BaAuIn5 (P4/mmm)

BaAuIn5 was built from BaPtIn5 (P4/mmm) by replacing Pt by Au.

Method
Structure relaxed by PBEsol in a DFT program. Relaxed separately: the hybrid HSE06 and the machine-learned potential MACE-MPA-0.

Computing times, on virtual CPUs of a shared AMD EPYC server
Method | k-points | One run
PBEsol | 7×7×5 | 24 s on 1 CPU
r2SCAN | 7×7×5 | 48 s on 1 CPU
HSE06 | 6×6×4 | 45 s on 4 CPUs
MACE-MPA-0 | n/a | under 1 s on 1 CPU
One run is the wall time to compute the 7-atom cell from scratch, at fixed geometry with those k-points, plus any analysis of its bands, orbitals and charges, which differs between methods.

The resistivity is only the part that phonons cause in a perfect, ordered crystal, by the Boltzmann equation with harmonic phonons and no thermal expansion. In tests, half of 74 compounds measured 1.1 to 2 times r2SCAN's value, or 1.2 to 2.1 times PBEsol's, in part from their defects. A quarter measured more, carbides often several times as much, and a few about a third less than was computed. Spin-orbit coupling is left out, and can matter with Au: in tests with Ta, W, Re, Ir and Pt, leaving it out put the resistivity 4 to 36% low. The mean over directions is the inverse of the mean conductivity, and is near a polycrystal's value. HSE06 tends to make a metal's bands too wide and its moments too large, so a GGA is often nearer to measurement.

Structure
The crystal is tetragonal (P4/mmm). Its primitive cell in POSCAR format:
BaAuIn5
1.0
4.8925 0 0
0 4.8925 0
0 0 7.7443
In Ba Au
5 1 1
Direct
0.5 0.5 0
0 0.5 0.3026
0 0.5 0.6974
0.5 0 0.3026
0.5 0 0.6974
0 0 0
0 0 0.5

Properties
Property | Method and value
Formation energy (eV/atom) | PBEsol gives −0.299, HSE06 gives −0.299, MACE-MPA-0 gives −0.283
Volume per atom (Å³) | PBEsol gives 26.48, HSE06 gives 27.56, MACE-MPA-0 gives 28.12
Resistivity from phonons at 300 K (mean over directions), in μΩ cm | PBEsol gives 30.5
Bulk modulus (GPa) | PBEsol gives 49, HSE06 gives 43, MACE-MPA-0 gives 38

It has no band gap in PBEsol. It has none in HSE06 either.

Stability
At 0 K, PBEsol finds no imaginary vibration in a supercell of 126 atoms, though r2SCAN in a DFT program finds an imaginary vibration in a supercell of 126 atoms, which may only come from too few k-points.